Relaxed structures: Ni4SiGe

In Ni4SiGe, every Ni atom was replaced by Pd, Ir or Pt. Each began in the structure of Ni4SiGe, and the atoms and the lattice relaxed within its symmetry.

Pt4SiGe (P-6m2), held on the lattice of Ni4SiGe, relaxed in PBEsol (GPAW):
{"group": "P-6m2", "cell": {"a": 3.926, "c": 4.973}, "sites": [["Ge", "1f", "2/3", "1/3", 0.5], ["Pt", "1b", 0, 0, 0.5], ["Pt", "1e", "2/3", "1/3", 0], ["Pt", "2h", "1/3", "2/3", 0.248], ["Si", "1a", 0, 0, 0]]}
